Relaxed structures: NpRu2Si2

Films of NpRu2Si2 with (100) faces were cut to different thicknesses. Each has the bulk's composition, and bare surfaces. The in-plane lattice was held at the bulk's, and all atoms relaxed.

NpRu2Si2 (I4/mmm), spin-polarized, relaxed in PBEsol:
{"group": "I4/mmm", "cell": {"a": 4.108, "c": 9.536}, "sites": [["Np", "2a", 0, 0, 0], ["Ru", "4d", 0, 0.5, 0.25], ["Si", "4e", 0, 0, 0.3728]]}

NpRu2Si2 (I4/mmm), spin-polarized, relaxed in LDA:
{"group": "I4/mmm", "cell": {"a": 4.075, "c": 9.484}, "sites": [["Np", "2a", 0, 0, 0], ["Ru", "4d", 0, 0.5, 0.25], ["Si", "4e", 0, 0, 0.3731]]}

The (100) surface of NpRu2Si2 (I4/mmm), 4.1 Å film, spin-polarized, relaxed in PBEsol:
10
Lattice="9.5363 0 0 0 4.1077 0 0 0 15.0539" pbc="T T F"
Si 1.322 2.054 6.287
Si 8.215 2.054 6.287
Ru 2.465 0 6.59
Ru 7.071 0 6.59
Np 4.768 2.054 7.015
Np 0 0 8.039
Ru 2.303 2.054 8.463
Ru 7.233 2.054 8.463
Si 3.446 0 8.767
Si 6.09 0 8.767

The (100) surface of NpRu2Si2 (I4/mmm), 4.1 Å film, spin-polarized, relaxed in LDA:
10
Lattice="9.4843 0 0 0 4.0747 0 0 0 15.0539" pbc="T T F"
Si 1.338 2.037 6.282
Si 8.147 2.037 6.282
Ru 2.51 0 6.592
Ru 6.974 0 6.592
Np 4.742 2.037 7.005
Np 0 0 8.048
Ru 2.232 2.037 8.462
Ru 7.253 2.037 8.462
Si 3.405 0 8.772
Si 6.08 0 8.772

The (100) surface of NpRu2Si2 (I4/mmm), 6.2 Å film, spin-polarized, relaxed in PBEsol:
15
Lattice="9.5363 0 0 0 4.1077 0 0 0 17.1077" pbc="T T F"
Ru 2.479 0 6.545
Ru 7.057 0 6.545
Si 1.264 2.054 6.472
Si 8.272 2.054 6.472
Np 4.768 2.054 6.602
Np 0 0 8.554
Si 3.572 0 8.554
Si 5.964 0 8.554
Ru 2.397 2.054 8.554
Ru 7.139 2.054 8.554
Np 4.768 2.054 10.506
Ru 2.479 0 10.562
Ru 7.057 0 10.562
Si 1.264 2.054 10.636
Si 8.272 2.054 10.636

The (100) surface of NpRu2Si2 (I4/mmm), 6.2 Å film, spin-polarized, relaxed in LDA:
15
Lattice="9.4843 0 0 0 4.0747 0 0 0 17.1077" pbc="T T F"
Si 1.262 2.037 6.482
Si 8.223 2.037 6.482
Ru 2.484 0 6.556
Ru 7 0 6.556
Np 4.742 2.037 6.607
Np 0 0 8.554
Si 3.558 0 8.554
Si 5.926 0 8.554
Ru 2.383 2.037 8.554
Ru 7.101 2.037 8.554
Np 4.742 2.037 10.501
Ru 2.484 0 10.552
Ru 7 0 10.552
Si 1.262 2.037 10.626
Si 8.223 2.037 10.626

The (100) surface of NpRu2Si2 (I4/mmm), 8.2 Å film, spin-polarized, relaxed in PBEsol:
20
Lattice="9.5363 0 0 0 4.1077 0 0 0 19.1616" pbc="T T F"
Si 1.352 2.054 6.441
Si 8.184 2.054 6.441
Ru 2.618 0 6.569
Ru 6.918 0 6.569
Np 4.768 2.054 6.569
Np 0 0 8.315
Ru 2.45 2.054 8.555
Ru 7.086 2.054 8.555
Si 3.59 0 8.671
Si 5.946 0 8.671
Si 1.178 2.054 10.49
Si 8.358 2.054 10.49
Ru 2.318 0 10.607
Ru 7.218 0 10.607
Np 4.768 2.054 10.847
Np 0 0 12.593
Ru 2.15 2.054 12.593
Ru 7.386 2.054 12.593
Si 3.416 0 12.72
Si 6.12 0 12.72

The (100) surface of NpRu2Si2 (I4/mmm), 8.2 Å film, spin-polarized, relaxed in LDA:
20
Lattice="9.4843 0 0 0 4.0747 0 0 0 19.1616" pbc="T T F"
Si 1.347 2.037 6.461
Si 8.137 2.037 6.461
Ru 2.622 0 6.59
Ru 6.862 0 6.59
Np 4.742 2.037 6.619
Np 0 0 8.309
Ru 2.439 2.037 8.56
Ru 7.045 2.037 8.56
Si 3.574 0 8.686
Si 5.91 0 8.686
Si 1.168 2.037 10.475
Si 8.316 2.037 10.475
Ru 2.303 0 10.602
Ru 7.181 0 10.602
Np 4.742 2.037 10.853
Np 0 0 12.542
Ru 2.12 2.037 12.572
Ru 7.364 2.037 12.572
Si 3.395 0 12.7
Si 6.089 0 12.7
